Relaxed structures: Cu3PSe4

In Cu3PSe4, one Cu atom in 12 (site 1 of 2) was replaced by Pd or Hg. All runs used one cell of 32 atoms, in which the atoms and the lattice relaxed.

Pd substituting for Cu (site 1 of 2) in Cu3PSe4 (Pmn21), 1 in 12, relaxed in r2SCAN:
32
Lattice="0 6.6337 -6.3987 0 -6.6523 -6.418 -7.7184 -0.0093 -6.4084" pbc="T T T"
Se -3.847 0.953 -13.591
Se -5.78 -2.24 -13.534
Cu -5.792 -4.519 -12.759
P -3.874 -1.187 -12.806
Cu -5.731 2.139 -12.737
Se -3.85 -1.189 -10.518
Se -3.869 5.454 -10.509
Se -5.86 -4.437 -10.361
Se -5.83 2.233 -10.36
Se -1.858 2.206 -10.352
Se 0 -1 -10.309
Cu -3.866 -5.617 -9.597
Cu -5.792 -2.169 -9.572
Cu -3.852 1.026 -9.588
Cu -1.926 4.474 -9.563
Cu -1.921 -2.162 -9.507
P 0 1.117 -9.545
Cu -5.798 4.481 -9.497
Se 0 -5.482 -7.334
Se 0 1.229 -7.262
Se -5.674 -2.265 -7.197
Se -3.872 0.962 -7.183
Se -2.045 4.378 -7.187
Se -1.939 -2.231 -7.126
Cu -1.927 -4.509 -6.351
P -3.845 -1.178 -6.398
Cu 0 -0.985 -6.354
Pd 0 5.5 -6.353
Cu -1.987 2.149 -6.328
Se 0 -0.963 -3.959
Se -1.889 2.242 -3.952
P 0 1.182 -3.186

Pd substituting for Cu (site 1 of 2) in Cu3PSe4 (Pmn21), 1 in 12, relaxed in PBEsol:
32
Lattice="0 6.5859 -6.3502 0 -6.6052 -6.3702 -7.6536 -0.0096 -6.3602" pbc="T T T"
Se -3.812 0.967 -13.504
Se -5.749 -2.238 -13.433
Cu -5.735 -4.489 -12.658
P -3.834 -1.179 -12.712
Cu -5.681 2.119 -12.643
Se -3.815 -1.175 -10.414
Se -3.839 5.421 -10.404
Se -5.791 -4.394 -10.289
Se -5.757 2.229 -10.292
Se -1.862 2.201 -10.279
Se 0 -1.027 -10.246
Cu -3.834 -5.571 -9.532
Cu -5.743 -2.153 -9.501
Cu -3.82 1.024 -9.522
P 0 1.1 -9.475
Cu -1.91 4.443 -9.491
Cu -1.907 -2.152 -9.429
Cu -5.747 4.443 -9.419
Se 0 -5.434 -7.255
Se 0 1.212 -7.183
Se -5.66 -2.261 -7.149
Se -1.905 -2.229 -7.073
Se -3.842 0.977 -7.143
Se -1.993 4.335 -7.139
P -3.819 -1.169 -6.352
Cu -1.918 -4.479 -6.298
Cu 0 -0.985 -6.309
Cu -1.973 2.128 -6.283
Pd 0 5.48 -6.305
Se 0 -0.979 -3.937
Se -1.896 2.238 -3.932
P 0 1.174 -3.163

Hg substituting for Cu (site 1 of 2) in Cu3PSe4 (Pmn21), 1 in 12, relaxed in r2SCAN:
32
Lattice="0 6.6921 -6.4188 0 -6.6802 -6.4064 -7.8509 0.0059 -6.4126" pbc="T T T"
Se -3.914 0.996 -13.614
Se -5.858 -2.2 -13.532
P -3.977 -1.127 -12.809
Cu -5.818 -4.495 -12.719
Cu -5.842 2.125 -12.733
Se -3.917 -1.176 -10.524
Se -3.934 5.51 -10.53
Se -5.874 2.243 -10.365
Se -1.976 2.228 -10.353
Se -5.875 -4.458 -10.347
Se 0 -1.024 -10.138
Cu -3.922 -5.655 -9.6
Cu -5.891 -2.172 -9.626
Cu -3.929 1.031 -9.606
P 0 1.219 -9.571
Cu -1.96 4.514 -9.632
Cu -2.004 -2.198 -9.519
Cu -5.847 4.488 -9.526
Se 0 -5.23 -7.352
Se 0 1.247 -7.259
Se -5.651 -2.334 -7.238
Se -3.937 0.99 -7.202
Se -2.2 4.352 -7.244
Se -1.993 -2.206 -7.119
P -3.873 -1.133 -6.397
Hg 0 5.67 -6.381
Cu -2.033 -4.501 -6.306
Cu 0 -0.986 -6.348
Cu -2.009 2.119 -6.321
Se -1.976 2.237 -3.952
Se 0 -1.01 -3.938
P 0 1.195 -3.259

Hg substituting for Cu (site 1 of 2) in Cu3PSe4 (Pmn21), 1 in 12, relaxed in PBEsol:
32
Lattice="0 6.6336 -6.3691 0 -6.6216 -6.3565 -7.7922 0.006 -6.3628" pbc="T T T"
Se -3.889 1.019 -13.512
Se -5.83 -2.194 -13.432
P -3.943 -1.114 -12.71
Cu -5.769 -4.457 -12.621
Cu -5.805 2.107 -12.636
Se -3.89 -1.172 -10.416
Se -3.903 5.455 -10.423
Se -5.813 -4.413 -10.269
Se -5.81 2.231 -10.288
Se -1.979 2.215 -10.275
Se 0 -1.036 -10.065
Cu -1.939 4.477 -9.553
Cu -3.893 -5.615 -9.518
Cu -5.853 -2.15 -9.547
Cu -3.899 1.013 -9.524
P 0 1.209 -9.504
Cu -1.987 -2.177 -9.442
Cu -5.805 4.45 -9.448
Se 0 -5.159 -7.283
Se -5.632 -2.323 -7.188
Se 0 1.225 -7.187
Se -2.16 4.305 -7.194
Se -1.962 -2.2 -7.069
Se -3.903 1.013 -7.15
Cu -2.023 -4.463 -6.258
P -3.849 -1.12 -6.348
Cu 0 -0.992 -6.314
Cu -1.987 2.101 -6.273
Hg 0 5.643 -6.336
Se 0 -1.024 -3.929
Se -1.982 2.225 -3.925
P 0 1.185 -3.245
